Relaxed structures: NbRu

In NbRu at 3 GPa, every Nb atom was replaced by Si, Ti or Ta. Each began in the structure of NbRu, and the atoms and the lattice relaxed at 3 GPa within its symmetry.

SiRu (Pm-3m), at 3 GPa, relaxed in PBEsol (Quantum ESPRESSO):
{"group": "Pm-3m", "cell": {"a": 2.899}, "sites": [["Ru", "1b", 0.5, 0.5, 0.5], ["Si", "1a", 0, 0, 0]]}

TaRu (P4/mmm), at 3 GPa, relaxed in PBEsol (Quantum ESPRESSO):
{"group": "P4/mmm", "cell": {"a": 3.017, "c": 3.359}, "sites": [["Ru", "1d", 0.5, 0.5, 0.5], ["Ta", "1a", 0, 0, 0]]}
